Crystal record: WTi3Mo2C6 (C2/m)

The starting structure is that of TiMoC2 (R-3m), with 1/3 of the Mo replaced by W in one ordered arrangement.

Method
The geometry is from r2SCAN (our DFT code, 500 eV cutoff) under symmetry constraints. Single-point runs followed with the hybrid HSE06 (our DFT code). Values from PBEsol (our DFT code) and the machine-learned potential SevenNet-0 follow a separate relaxation.

Computing times, on virtual CPUs of a shared AMD EPYC server
Method | k-points | One run
r2SCAN (our DFT code) | 10×10×10 | 1.9 min on 2 CPUs
r2SCAN (VASP) | 10×10×10 | not given
PBEsol (our DFT code) | 10×10×10 | 2 min on 1 CPU
r2SCAN+SOC (our DFT code) | 10×10×10 | 2.1 min on 6 CPUs
HSE06 (our DFT code) | 10×10×10 | 53 s on 16 CPUs
SevenNet-0 | n/a | under 1 s on 1 CPU
One run is the wall time to compute the 12-atom cell from scratch, at fixed geometry with those k-points, plus any analysis of its bands, orbitals and charges, which differs between methods.

The formation energy's elemental references include diamond-cubic C. HSE06 tends to make a metal's bands too wide and its moments too large, so a GGA is often nearer to measurement. The density of states is a broadened average over interpolated bands, and can be 20% or more from the value at the Fermi level itself.

Properties
Property | r2SCAN | HSE06 | PBEsol | SevenNet-0
Formation energy (eV/atom) | −0.579 | n/a | −0.536 | −0.543
Volume per atom (Å³) | 10.18 | n/a | 9.98 | 10.32
Bulk modulus (GPa) | n/a | n/a | 321 | 286
Density of states within 0.4 eV of E_F (states/eV per atom) | 0.31 | 0.25 | 0.33 | n/a
Shear modulus (GPa) | n/a | n/a | 224 | 84
Debye temperature from elasticity (K) | n/a | n/a | 799 | 501
Highest phonon at Γ (cm⁻¹) | n/a | n/a | 727 | 635

It has no band gap in r2SCAN. It has none in HSE06 either.

Stability
At 0 K, PBEsol finds no imaginary vibration at the zone centre.

Structure
Monoclinic, C2/m (No. 12), with a = 10.228 Å, b = 3.055 Å, c = 8.666 Å, β = 115.6°
C 4i (0.0018, 0, 0.251), 4i (0.6641, 0, 0.084), 4i (0.3339, 0, 0.418)
Ti 2a (0, 0, 0), 4i (0.6681, 0, 0.332)
Mo 4i (0.3315, 0, 0.162)
W 2c (0, 0, 1/2)